Relaxed structures: YRh2Si2

In YRh2Si2, one Rh atom in 10 was replaced by Co, Pt or Au. All runs used one cell of 25 atoms, in which the atoms and the lattice relaxed.

YRh2Si2 (I4/mmm), relaxed in r2SCAN (VASP):
{"group": "I4/mmm", "cell": {"a": 4.042, "c": 9.948}, "sites": [["Rh", "4d", 0, 0.5, 0.25], ["Si", "4e", 0, 0, 0.3777], ["Y", "2a", 0, 0, 0]]}

Co substituting for Rh in YRh2Si2 (I4/mmm), 1 in 10, relaxed in r2SCAN (VASP):
{"group": "I-4", "cell": {"a": 9.002, "c": 9.927}, "sites": [["Co", "2d", 0, 0.5, 0.75], ["Rh", "2c", 0, 0.5, 0.25], ["Rh", "8g", 0.0995, 0.2017, 0.7494], ["Rh", "8g", 0.1007, 0.1995, 0.2509], ["Si", "4e", 0, 0, 0.1224], ["Si", "8g", 0.0973, 0.6937, 0.6243], ["Si", "8g", 0.1, 0.6998, 0.3782], ["Y", "2b", 0, 0, 0.5], ["Y", "8g", 0.1002, 0.6997, 0.9995]]}

Co substituting for Rh in YRh2Si2 (I4/mmm), 1 in 10, relaxed in PBEsol (VASP):
{"group": "I-4", "cell": {"a": 8.938, "c": 9.892}, "sites": [["Co", "2d", 0, 0.5, 0.75], ["Rh", "2c", 0, 0.5, 0.25], ["Rh", "8g", 0.0996, 0.2014, 0.7493], ["Rh", "8g", 0.1008, 0.1995, 0.2511], ["Si", "4e", 0, 0, 0.1218], ["Si", "8g", 0.0971, 0.6933, 0.6238], ["Si", "8g", 0.1001, 0.6997, 0.379], ["Y", "2b", 0, 0, 0.5], ["Y", "8g", 0.1004, 0.7, 0.9996]]}

Pt substituting for Rh in YRh2Si2 (I4/mmm), 1 in 10, relaxed in r2SCAN (VASP):
{"group": "I-4", "cell": {"a": 9.033, "c": 9.982}, "sites": [["Pt", "2d", 0, 0.5, 0.75], ["Rh", "2c", 0, 0.5, 0.25], ["Rh", "8g", 0.099, 0.1997, 0.2497], ["Rh", "8g", 0.0999, 0.2011, 0.7501], ["Si", "4e", 0, 0, 0.1216], ["Si", "8g", 0.1005, 0.6998, 0.3778], ["Si", "8g", 0.1019, 0.7041, 0.6192], ["Y", "2b", 0, 0, 0.5], ["Y", "8g", 0.0997, 0.7003, 0.0005]]}

Pt substituting for Rh in YRh2Si2 (I4/mmm), 1 in 10, relaxed in PBEsol (VASP):
{"group": "I-4", "cell": {"a": 8.964, "c": 9.957}, "sites": [["Pt", "2d", 0, 0.5, 0.75], ["Rh", "2c", 0, 0.5, 0.25], ["Rh", "8g", 0.099, 0.1997, 0.2497], ["Rh", "8g", 0.0998, 0.2012, 0.7502], ["Si", "4e", 0, 0, 0.1211], ["Si", "8g", 0.1005, 0.6998, 0.3782], ["Si", "8g", 0.1019, 0.7043, 0.6186], ["Y", "2b", 0, 0, 0.5], ["Y", "8g", 0.0996, 0.7002, 0.0005]]}

Au substituting for Rh in YRh2Si2 (I4/mmm), 1 in 10, relaxed in r2SCAN (VASP):
{"group": "I-4", "cell": {"a": 9.058, "c": 9.994}, "sites": [["Au", "2d", 0, 0.5, 0.75], ["Rh", "2c", 0, 0.5, 0.25], ["Rh", "8g", 0.0992, 0.2013, 0.7508], ["Rh", "8g", 0.0994, 0.1997, 0.2491], ["Si", "4e", 0, 0, 0.1218], ["Si", "8g", 0.1007, 0.7005, 0.3767], ["Si", "8g", 0.1043, 0.7091, 0.6156], ["Y", "2b", 0, 0, 0.5], ["Y", "8g", 0.0993, 0.7009, 0.002]]}

Au substituting for Rh in YRh2Si2 (I4/mmm), 1 in 10, relaxed in PBEsol (VASP):
{"group": "I-4", "cell": {"a": 8.979, "c": 9.984}, "sites": [["Au", "2d", 0, 0.5, 0.75], ["Rh", "2c", 0, 0.5, 0.25], ["Rh", "8g", 0.0989, 0.1995, 0.249], ["Rh", "8g", 0.0991, 0.202, 0.7509], ["Si", "4e", 0, 0, 0.121], ["Si", "8g", 0.1008, 0.7005, 0.3772], ["Si", "8g", 0.1043, 0.7094, 0.615], ["Y", "2b", 0, 0, 0.5], ["Y", "8g", 0.0993, 0.7007, 0.0019]]}
